Relaxed structures: Rh2CoPtAl4

Biaxial strain was applied to Rh2CoPtAl4 in the (0001) plane. Positive strain is tensile. Indices refer to the conventional cell of the ordered crystal (R-3m). On the cubic axes of the simpler crystal in which Co and Pt aren't told apart, (0001) is of the type {111}. The atoms and the rest of the lattice relaxed, so that the only stress is the imposed one.

Rh2CoPtAl4 (R-3m), -2% biaxial strain in the (0001) plane, spin-polarized, relaxed in PBEsol (VASP):
{"group": "R-3m", "cell": {"a": 4.106, "c": 20.878}, "sites": [["Al", "6c", 0, 0, 0.12], ["Al", "6c", 0, 0, 0.3706], ["Co", "3a", 0, 0, 0], ["Pt", "3b", 0, 0, 0.5], ["Rh", "6c", 0, 0, 0.2497]]}

Rh2CoPtAl4 (R-3m), -2% biaxial strain in the (0001) plane, spin-polarized, relaxed in r2SCAN (our DFT code) (doubtful):
{"group": "R-3m", "cell": {"a": 4.124, "c": 20.932}, "sites": [["Al", "6c", 0, 0, 0.1203], ["Al", "6c", 0, 0, 0.371], ["Co", "3a", 0, 0, 0], ["Pt", "3b", 0, 0, 0.5], ["Rh", "6c", 0, 0, 0.249]]}

Rh2CoPtAl4 (R-3m), -2% biaxial strain in the (0001) plane, spin-polarized, relaxed in HSE06 (our DFT code) (doubtful):
{"group": "R-3m", "cell": {"a": 4.124, "c": 20.976}, "sites": [["Al", "6c", 0, 0, 0.1209], ["Al", "6c", 0, 0, 0.3714], ["Co", "3a", 0, 0, 0], ["Pt", "3b", 0, 0, 0.5], ["Rh", "6c", 0, 0, 0.2483]]}

Rh2CoPtAl4 (R-3m), -1% biaxial strain in the (0001) plane, spin-polarized, relaxed in PBEsol (VASP):
{"group": "R-3m", "cell": {"a": 4.147, "c": 20.705}, "sites": [["Al", "6c", 0, 0, 0.1201], ["Al", "6c", 0, 0, 0.3709], ["Co", "3a", 0, 0, 0], ["Pt", "3b", 0, 0, 0.5], ["Rh", "6c", 0, 0, 0.2494]]}

Rh2CoPtAl4 (R-3m), -1% biaxial strain in the (0001) plane, spin-polarized, relaxed in r2SCAN (our DFT code) (doubtful):
{"group": "R-3m", "cell": {"a": 4.166, "c": 20.775}, "sites": [["Al", "6c", 0, 0, 0.1205], ["Al", "6c", 0, 0, 0.3712], ["Co", "3a", 0, 0, 0], ["Pt", "3b", 0, 0, 0.5], ["Rh", "6c", 0, 0, 0.2488]]}

Rh2CoPtAl4 (R-3m), -1% biaxial strain in the (0001) plane, spin-polarized, relaxed in HSE06 (our DFT code) (doubtful):
{"group": "R-3m", "cell": {"a": 4.166, "c": 20.817}, "sites": [["Al", "6c", 0, 0, 0.1211], ["Al", "6c", 0, 0, 0.3716], ["Co", "3a", 0, 0, 0], ["Pt", "3b", 0, 0, 0.5], ["Rh", "6c", 0, 0, 0.2482]]}

Rh2CoPtAl4 (R-3m), +1% biaxial strain in the (0001) plane, spin-polarized, relaxed in PBEsol (VASP):
{"group": "R-3m", "cell": {"a": 4.231, "c": 20.42}, "sites": [["Al", "6c", 0, 0, 0.1203], ["Al", "6c", 0, 0, 0.3713], ["Co", "3a", 0, 0, 0], ["Pt", "3b", 0, 0, 0.5], ["Rh", "6c", 0, 0, 0.249]]}

Rh2CoPtAl4 (R-3m), +1% biaxial strain in the (0001) plane, spin-polarized, relaxed in r2SCAN (our DFT code) (doubtful):
{"group": "R-3m", "cell": {"a": 4.25, "c": 20.512}, "sites": [["Al", "6c", 0, 0, 0.1208], ["Al", "6c", 0, 0, 0.3716], ["Co", "3a", 0, 0, 0], ["Pt", "3b", 0, 0, 0.5], ["Rh", "6c", 0, 0, 0.2485]]}

Rh2CoPtAl4 (R-3m), +1% biaxial strain in the (0001) plane, spin-polarized, relaxed in HSE06 (our DFT code) (doubtful):
{"group": "R-3m", "cell": {"a": 4.251, "c": 20.536}, "sites": [["Al", "6c", 0, 0, 0.1215], ["Al", "6c", 0, 0, 0.3719], ["Co", "3a", 0, 0, 0], ["Pt", "3b", 0, 0, 0.5], ["Rh", "6c", 0, 0, 0.248]]}

Rh2CoPtAl4 (R-3m), +2% biaxial strain in the (0001) plane, spin-polarized, relaxed in PBEsol (VASP):
{"group": "R-3m", "cell": {"a": 4.273, "c": 20.3}, "sites": [["Al", "6c", 0, 0, 0.1204], ["Al", "6c", 0, 0, 0.3715], ["Co", "3a", 0, 0, 0], ["Pt", "3b", 0, 0, 0.5], ["Rh", "6c", 0, 0, 0.2488]]}

Rh2CoPtAl4 (R-3m), +2% biaxial strain in the (0001) plane, spin-polarized, relaxed in r2SCAN (our DFT code) (doubtful):
{"group": "R-3m", "cell": {"a": 4.292, "c": 20.399}, "sites": [["Al", "6c", 0, 0, 0.121], ["Al", "6c", 0, 0, 0.3718], ["Co", "3a", 0, 0, 0], ["Pt", "3b", 0, 0, 0.5], ["Rh", "6c", 0, 0, 0.2484]]}

Rh2CoPtAl4 (R-3m), +2% biaxial strain in the (0001) plane, spin-polarized, relaxed in HSE06 (our DFT code) (doubtful):
{"group": "R-3m", "cell": {"a": 4.293, "c": 20.42}, "sites": [["Al", "6c", 0, 0, 0.1217], ["Al", "6c", 0, 0, 0.372], ["Co", "3a", 0, 0, 0], ["Pt", "3b", 0, 0, 0.5], ["Rh", "6c", 0, 0, 0.2479]]}

Rh2CoPtAl4 (R-3m), +2% biaxial strain in the (0001) plane, other dimensions held, spin-polarized, relaxed in PBEsol (VASP):
{"group": "R-3m", "cell": {"a": 4.273, "c": 20.554}, "sites": [["Al", "6c", 0, 0, 0.1204], ["Al", "6c", 0, 0, 0.3714], ["Co", "3a", 0, 0, 0], ["Pt", "3b", 0, 0, 0.5], ["Rh", "6c", 0, 0, 0.2489]]}

Rh2CoPtAl4 (R-3m), +2% biaxial strain in the (0001) plane, other dimensions held, spin-polarized, relaxed in r2SCAN (our DFT code) (doubtful):
{"group": "R-3m", "cell": {"a": 4.292, "c": 20.64}, "sites": [["Al", "6c", 0, 0, 0.1211], ["Al", "6c", 0, 0, 0.3717], ["Co", "3a", 0, 0, 0], ["Pt", "3b", 0, 0, 0.5], ["Rh", "6c", 0, 0, 0.2485]]}

Rh2CoPtAl4 (R-3m), +2% biaxial strain in the (0001) plane, other dimensions held, spin-polarized, relaxed in HSE06 (our DFT code) (doubtful):
{"group": "R-3m", "cell": {"a": 4.293, "c": 20.671}, "sites": [["Al", "6c", 0, 0, 0.1218], ["Al", "6c", 0, 0, 0.3721], ["Co", "3a", 0, 0, 0], ["Pt", "3b", 0, 0, 0.5], ["Rh", "6c", 0, 0, 0.2479]]}
